Relaxed structures: SrAuZnGa2

One point defect at a time was put into SrAuZnGa2: Ga vacancy; Au vacancy; H interstitial. The perfect cell has 25 atoms. Its lattice was held, and the atoms relaxed.

SrAuZnGa2 (I-4m2), relaxed in r2SCAN:
{"group": "I-4m2", "cell": {"a": 4.446, "c": 10.528}, "sites": [["Au", "2d", 0, 0.5, 0.75], ["Ga", "4e", 0, 0, 0.3784], ["Sr", "2a", 0, 0, 0], ["Zn", "2c", 0, 0.5, 0.25]]}

SrAuZnGa2 (I-4m2), relaxed in PBEsol:
{"group": "I-4m2", "cell": {"a": 4.405, "c": 10.478}, "sites": [["Au", "2d", 0, 0.5, 0.75], ["Ga", "4e", 0, 0, 0.379], ["Sr", "2a", 0, 0, 0], ["Zn", "2c", 0, 0.5, 0.25]]}

A neutral Ga vacancy in SrAuZnGa2 (I-4m2), 25-atom cell, relaxed in r2SCAN:
24
Lattice="-6.6693 2.2231 -5.2641 2.2231 6.6693 -5.2641 6.6693 -2.2231 -5.2641" pbc="T T T"
Zn 2.223 4.446 -13.156
Au 0.054 6.791 -13.172
Sr 0.037 4.449 -10.532
Sr 4.409 4.444 -10.532
Sr -4.415 8.872 -10.505
Ga -2.223 2.223 -9.407
Ga 2.179 2.216 -9.203
Ga 6.648 2.303 -9.197
Ga -2.201 6.59 -9.197
Au 2.454 -0.039 -7.87
Zn -0.073 2.325 -7.898
Au -2.277 4.324 -7.908
Au 2.223 4.446 -7.888
Zn 4.407 1.878 -7.836
Zn 0.039 7.015 -7.836
Ga 0.092 0.045 -6.593
Ga 4.482 4.265 -6.593
Ga -4.538 4.401 -6.593
Ga -0.036 4.627 -6.593
Sr -2.223 2.223 -5.306
Sr 2.192 2.243 -5.241
Ga 0.044 0.007 -3.939
Zn 2.296 -0.102 -2.634
Au -0.231 2.262 -2.606

A neutral Ga vacancy in SrAuZnGa2 (I-4m2), 25-atom cell, relaxed in PBEsol:
24
Lattice="-6.6078 2.2026 -5.2389 2.2026 6.6078 -5.2389 6.6078 -2.2026 -5.2389" pbc="T T T"
Au 0.068 6.847 -13.17
Zn 2.203 4.405 -13.077
Sr 4.323 4.354 -10.475
Sr 0.082 4.456 -10.475
Sr -4.325 8.742 -10.458
Ga 2.117 2.171 -9.113
Ga 6.56 2.327 -9.115
Ga -2.155 6.483 -9.115
Zn -0.191 2.298 -7.912
Au -2.27 4.166 -7.931
Au 2.424 -0.065 -7.771
Au 2.203 4.405 -7.828
Zn 4.348 1.816 -7.703
Zn 0.057 6.994 -7.703
Ga 0.085 0.056 -6.552
Ga 4.473 4.213 -6.579
Ga -4.49 4.349 -6.552
Ga -0.068 4.597 -6.579
Sr -2.203 2.203 -5.234
Sr 2.123 2.271 -5.219
Ga 4.405 0 -4.459
Ga 0.086 0.032 -3.874
Zn 2.394 -0.096 -2.673
Au -0.221 2.268 -2.533

A neutral Au vacancy in SrAuZnGa2 (I-4m2), 25-atom cell, relaxed in r2SCAN:
{"group": "I-4", "cell": {"a": 9.942, "c": 10.528}, "sites": [["Au", "8g", 0.0866, 0.29, 0.0019], ["Ga", "4f", 0, 0.5, 0.1271], ["Ga", "8g", 0.0989, 0.7939, 0.6112], ["Ga", "8g", 0.1002, 0.8066, 0.8581], ["Sr", "2d", 0, 0.5, 0.75], ["Sr", "8g", 0.0996, 0.801, 0.2608], ["Zn", "2a", 0, 0, 0], ["Zn", "8g", 0.1105, 0.3056, 0.5021]]}

A neutral Au vacancy in SrAuZnGa2 (I-4m2), 25-atom cell, relaxed in PBEsol:
{"group": "I-4", "cell": {"a": 9.85, "c": 10.478}, "sites": [["Au", "8g", 0.0891, 0.2878, 0.0015], ["Ga", "4f", 0, 0.5, 0.1262], ["Ga", "8g", 0.0935, 0.7975, 0.607], ["Ga", "8g", 0.0974, 0.8084, 0.854], ["Sr", "2d", 0, 0.5, 0.75], ["Sr", "8g", 0.0999, 0.7991, 0.2611], ["Zn", "2a", 0, 0, 0], ["Zn", "8g", 0.1165, 0.3086, 0.5022]]}

A neutral H interstitial in SrAuZnGa2 (I-4m2), 25-atom cell, relaxed in r2SCAN:
26
Lattice="-6.6693 2.2231 -5.2641 2.2231 6.6693 -5.2641 6.6693 -2.2231 -5.2641" pbc="T T T"
Zn 2.394 4.491 -13.168
Au -0.026 6.685 -13.204
Ga 2.176 6.681 -11.787
Sr 0.03 4.446 -10.574
Sr 4.45 4.43 -10.505
H 3.99 2.221 -9.449
Ga -2.17 2.231 -9.333
Ga 2.196 2.207 -9.284
Ga 6.881 2.246 -9.263
Ga -2.156 6.653 -9.342
Au 2.108 -0.036 -7.958
Zn -0.05 2.222 -7.859
Au 2.116 4.446 -7.947
Au -2.225 4.453 -7.919
Zn 0.018 6.604 -7.928
Zn 4.677 2.211 -7.837
Ga 4.367 -0.043 -6.624
Ga -4.489 4.463 -6.64
Ga 4.394 4.459 -6.636
Ga -0.031 4.433 -6.518
Sr -2.241 2.238 -5.255
Sr 2.254 2.212 -5.329
Ga 0.053 0.016 -3.975
Zn 2.332 0.014 -2.683
Au -0.08 2.263 -2.681
Sr 0.031 0.012 -0.083

A neutral H interstitial in SrAuZnGa2 (I-4m2), 25-atom cell, relaxed in PBEsol:
26
Lattice="-6.6078 2.2026 -5.2389 2.2026 6.6078 -5.2389 6.6078 -2.2026 -5.2389" pbc="T T T"
Zn 2.366 4.444 -13.1
Au -0.013 6.634 -13.137
Ga 2.163 6.615 -11.722
Sr 0.021 4.407 -10.533
Sr 4.41 4.399 -10.449
H 4.022 2.201 -9.464
Ga -2.153 2.218 -9.297
Ga -2.144 6.59 -9.308
Ga 2.18 2.186 -9.234
Ga 6.794 2.227 -9.214
Au 2.103 -0.035 -7.917
Au -2.21 4.413 -7.882
Au 2.096 4.397 -7.902
Zn 0.008 6.532 -7.894
Zn -0.052 2.2 -7.826
Zn 4.58 2.185 -7.804
Ga 4.334 -0.055 -6.587
Ga -4.442 4.428 -6.575
Ga 4.354 4.425 -6.608
Ga -0.039 4.387 -6.477
Sr 2.228 2.193 -5.305
Sr -2.218 2.206 -5.226
Ga 0.051 0.013 -3.957
Zn 2.307 0.034 -2.665
Au -0.06 2.239 -2.66
Sr 0.027 0.01 -0.078
